Relaxed structures: MoTe2

In MoTe2, every Te atom was replaced by S or Se. Each began in the structure of MoTe2, and the atoms and the lattice relaxed within its symmetry.

MoTe2 (C2/m), relaxed in r2SCAN+rVV10 (our DFT code):
{"group": "C2/m", "cell": {"a": 14.674, "b": 3.48, "c": 6.322, "beta": 102.84}, "sites": [["Mo", "4i", 0.2434, 0, 0.3165], ["Te", "4i", 0.1065, 0.5, 0.345], ["Te", "4i", 0.1478, 0, 0.8761]]}

MoTe2 (C2/m), relaxed in rVV10 (our DFT code):
{"group": "C2/m", "cell": {"a": 14.616, "b": 3.545, "c": 6.421, "beta": 103.77}, "sites": [["Mo", "4i", 0.2431, 0, 0.3171], ["Te", "4i", 0.1028, 0.5, 0.3393], ["Te", "4i", 0.1462, 0, 0.8715]]}

MoTe2 (C2/m), relaxed in LDA (CP2K):
{"group": "C2/m", "cell": {"a": 14.219, "b": 3.465, "c": 6.271, "beta": 103.29}, "sites": [["Mo", "4i", 0.2431, 0, 0.3177], ["Te", "4i", 0.1011, 0.5, 0.341], ["Te", "4i", 0.1464, 0, 0.8742]]}

MoS2 (C2/m), relaxed in r2SCAN+rVV10 (our DFT code):
{"group": "C2/m", "cell": {"a": 12.781, "b": 3.223, "c": 5.719, "beta": 113.07}, "sites": [["Mo", "4i", 0.2437, 0, 0.2975], ["S", "4i", 0.1052, 0.5, 0.2887], ["S", "4i", 0.14, 0, 0.8213]]}

MoS2 (C2/m), relaxed in rVV10 (our DFT code):
{"group": "C2/m", "cell": {"a": 12.767, "b": 3.269, "c": 5.811, "beta": 113.37}, "sites": [["Mo", "4i", 0.2438, 0, 0.2976], ["S", "4i", 0.1032, 0.5, 0.287], ["S", "4i", 0.1386, 0, 0.82]]}

MoSe2 (C2/m), relaxed in r2SCAN+rVV10 (our DFT code):
{"group": "C2/m", "cell": {"a": 13.895, "b": 3.295, "c": 5.936, "beta": 111.49}, "sites": [["Mo", "4i", 0.2432, 0, 0.3042], ["Se", "4i", 0.1065, 0.5, 0.2955], ["Se", "4i", 0.1431, 0, 0.831]]}

MoSe2 (C2/m), relaxed in rVV10 (our DFT code):
{"group": "C2/m", "cell": {"a": 13.841, "b": 3.35, "c": 6.045, "beta": 112.22}, "sites": [["Mo", "4i", 0.2429, 0, 0.3041], ["Se", "4i", 0.1029, 0.5, 0.2923], ["Se", "4i", 0.1408, 0, 0.8277]]}

MoSe2 (C2/m), relaxed in LDA (CP2K):
{"group": "C2/m", "cell": {"a": 13.241, "b": 3.272, "c": 5.916, "beta": 113.35}, "sites": [["Mo", "4i", 0.2424, 0, 0.3026], ["Se", "4i", 0.098, 0.5, 0.2878], ["Se", "4i", 0.1391, 0, 0.825]]}

MoSe2 (C2/m), held on the lattice of MoTe2, relaxed in r2SCAN+rVV10 (our DFT code):
{"group": "C2/m", "cell": {"a": 14.671, "b": 3.479, "c": 6.322, "beta": 102.76}, "sites": [["Mo", "4i", 0.246, 0, 0.3117], ["Se", "4i", 0.1248, 0.5, 0.3473], ["Se", "4i", 0.1601, 0, 0.8689]]}

MoSe2 (C2/m), held on the lattice of MoTe2, relaxed in rVV10 (our DFT code):
{"group": "C2/m", "cell": {"a": 14.615, "b": 3.545, "c": 6.42, "beta": 103.78}, "sites": [["Mo", "4i", 0.2458, 0, 0.3118], ["Se", "4i", 0.1216, 0.5, 0.3412], ["Se", "4i", 0.1576, 0, 0.8643]]}
